Crystal record: KCr2Ir2O8 (C2/m)

The starting structure is that of KIr4O8 (C2/m), with the Ir on one of its sites replaced by Cr.

VASP relaxed the atoms and the lattice in PBE+U, with PBE PAW potentials (O, K_sv, Cr_pv, Ir), a 520 eV cutoff, Gaussian smearing of 0.05 eV, U = 3.7 eV on Cr d and 7×7×7 k-points along the computed cell's own vectors. r2SCAN was run once at that geometry, with no U, from the same starting spins. Its potential for Cr has the 3p shell in the core. The spins are collinear and spin–orbit coupling is left out, so no moment has an orbital part. An atom's moment is the part within a sphere round it, so the atoms' moments needn't add up to the cell's. In a test, such moments on V to Ni lay typically 0.2 to 0.4 μB from measured ordered moments. In a test, a search of spin orders like the one below ended with antiparallel spins for three in four known antiferromagnets, and with parallel ones for seven in eight ferromagnets.

Computing times, on virtual CPUs of a shared Intel Xeon server
Method | k-points | Work | Runs | Total CPU time
PBE+U (VASP) | 7×7×7 | 1 cell of 13 atoms, relaxed | 12 | 8.4 h
r2SCAN (VASP) | 7×7×7 | 1 cell of 13 atoms, fixed geometry | 1 | 87 min
A total includes any relaxation, mostly from another method's geometry, and further runs for band edges, spin states, other properties or references, whose cells and meshes can differ.

A machine-learned potential finds that the relaxed structure, once disturbed, distorts and gains about 17 meV per atom or more. In a metal, r2SCAN tends to overstate moments. The PBE+U formation energy is against the pure elements, each relaxed by the same method but with no U on Cr. It includes the fitted corrections of Wang et al. (2021) that the Materials Project uses: −0.687 eV for each O and −1.999 eV for each Cr. In a test on known compounds, such values lay typically 0.05 eV per atom from measured enthalpies, and over 0.18 in one case of ten. It doesn't show whether the crystal is stable against other compounds.

The crystal is monoclinic, C2/m (No. 12), with a = 14.122 Å, b = 3.120 Å, c = 9.873 Å, β = 131.8°. These and the sites are of the conventional cell, and the computed one has 13 atoms.

Element | Site | Position | Spin moment in PBE+U (μB) | Spin moment in r2SCAN (μB)
O | 4i | 0.2139, 0, 0.0671 | −0.06 | −0.04
O | 4i | 0.1365, 0, 0.5938 | −0.08 | −0.21
O | 4i | 0.4581, 0, 0.2723 | −0.08 | −0.17
O | 4i | 0.1665, 0, 0.3668 | 0.00 | −0.05
K | 2a | 0, 0, 0 | 0.00 | 0.00
Cr | 4i | 0.1656, 0, 0.8271 | 2.91 | 2.74
Ir | 4i | 0.3599, 0, 0.5255 | −0.22 | −0.62

Property | Method and value
Net spin moment of the 13-atom cell | PBE+U gives 5.00 μB, r2SCAN gives 3.30 μB
Formation energy | PBE+U gives −1.733 eV/atom
Volume | PBE+U gives 12.46 Å³ per atom

In PBE+U the state given has parallel spins, and no gap or one of under 0.1 eV. Its spins started with sizes of 4 μB on Cr and 1 μB on Ir. The crystal was first relaxed from a start with parallel spins, and two other patterns of signs were then tried at that geometry. The first state is the one given. The nearest other had antiparallel spins that cancel, and lay 6 meV per atom of Cr above it. So small a difference leaves the true order open. The relaxation kept the symmetry of the atoms and their starting spins. Any distortions of under 0.02 Å were then averaged out. r2SCAN reached another spin state than PBE+U did.